Relaxed structures: PbSnSTe

Superlattices of PbSnSTe and PbSnSeTe were built with (10-10) interfaces. Each has n planes of S and then n of Se, and n was varied. Each stands free: its atoms and lattice relaxed, so the two kinds of layer share one in-plane lattice. The two pure crystals are given unstrained, in the same structure.

Pb2Sn2SeSTe2 (Pm), 2 + 2 superlattice, relaxed in PBE (VASP) (doubtful: the cells may differ in a second way, such as a distortion that only some of them made, so their differences needn't come from the stated change):
{"group": "Pm", "cell": {"a": 8.871, "b": 4.413, "c": 12.668, "beta": 90.86}, "sites": [["Pb", "1a", 0.4884, 0, 0.235], ["Pb", "1a", 0.993, 0, 0.7406], ["Pb", "1b", 0.2391, 0.5, 0.4833], ["Pb", "1b", 0.7415, 0.5, 0.992], ["S", "1a", 0.4859, 0, 0.0075], ["S", "1b", 0.2321, 0.5, 0.2566], ["Se", "1a", 0.9896, 0, 0.503], ["Se", "1b", 0.7434, 0.5, 0.7535], ["Sn", "1a", 0.0253, 0, 0.2491], ["Sn", "1a", 0.5163, 0, 0.7498], ["Sn", "1b", 0.2783, 0.5, 0.0001], ["Sn", "1b", 0.763, 0.5, 0.4994], ["Te", "1a", 0.0012, 0, 0.007], ["Te", "1a", 0.5009, 0, 0.5079], ["Te", "1b", 0.2554, 0.5, 0.759], ["Te", "1b", 0.7467, 0.5, 0.2561]]}
